Relaxed structures: Al3BN4

In Al3BN4, every Al atom was replaced by Sc or In. Each began in the structure of Al3BN4, and the atoms and the lattice relaxed within its symmetry.

Al3BN4 (P-6m2), unstable to distortion according to a learned potential, relaxed in r2SCAN (VASP) (doubtful):
{"group": "P-6m2", "cell": {"a": 3.166, "c": 8.275}, "sites": [["Al", "1a", 0, 0, 0], ["Al", "2h", "1/3", "2/3", 0.2622], ["B", "1b", 0, 0, 0.5], ["N", "1c", "1/3", "2/3", 0], ["N", "1d", "1/3", "2/3", 0.5], ["N", "2g", 0, 0, 0.262]]}

Al3BN4 (P-6m2), unstable to distortion according to a learned potential, relaxed in PBEsol (Quantum ESPRESSO):
{"group": "P-6m2", "cell": {"a": 3.181, "c": 8.257}, "sites": [["Al", "1a", 0, 0, 0], ["Al", "2h", "1/3", "2/3", 0.2628], ["B", "1b", 0, 0, 0.5], ["N", "1c", "1/3", "2/3", 0], ["N", "1d", "1/3", "2/3", 0.5], ["N", "2g", 0, 0, 0.2641]]}

Sc3BN4 (P-6m2), unstable to distortion according to a learned potential, relaxed in r2SCAN (VASP) (doubtful):
{"group": "P-6m2", "cell": {"a": 3.751, "c": 8.198}, "sites": [["B", "1b", 0, 0, 0.5], ["N", "1c", "1/3", "2/3", 0], ["N", "1d", "1/3", "2/3", 0.5], ["N", "2g", 0, 0, 0.3057], ["Sc", "1a", 0, 0, 0], ["Sc", "2h", "1/3", "2/3", 0.2735]]}

Sc3BN4 (P-6m2), unstable to distortion according to a learned potential, relaxed in PBEsol (Quantum ESPRESSO):
{"group": "P-6m2", "cell": {"a": 3.702, "c": 8.16}, "sites": [["B", "1b", 0, 0, 0.5], ["N", "1c", "1/3", "2/3", 0], ["N", "1d", "1/3", "2/3", 0.5], ["N", "2g", 0, 0, 0.3033], ["Sc", "1a", 0, 0, 0], ["Sc", "2h", "1/3", "2/3", 0.272]]}

In3BN4 (P-6m2), unstable to distortion according to a learned potential, relaxed in PBEsol (Quantum ESPRESSO):
{"group": "P-6m2", "cell": {"a": 3.645, "c": 9.261}, "sites": [["B", "1b", 0, 0, 0.5], ["In", "1a", 0, 0, 0], ["In", "2h", "1/3", "2/3", 0.2765], ["N", "1c", "1/3", "2/3", 0], ["N", "1d", "1/3", "2/3", 0.5], ["N", "2g", 0, 0, 0.318]]}
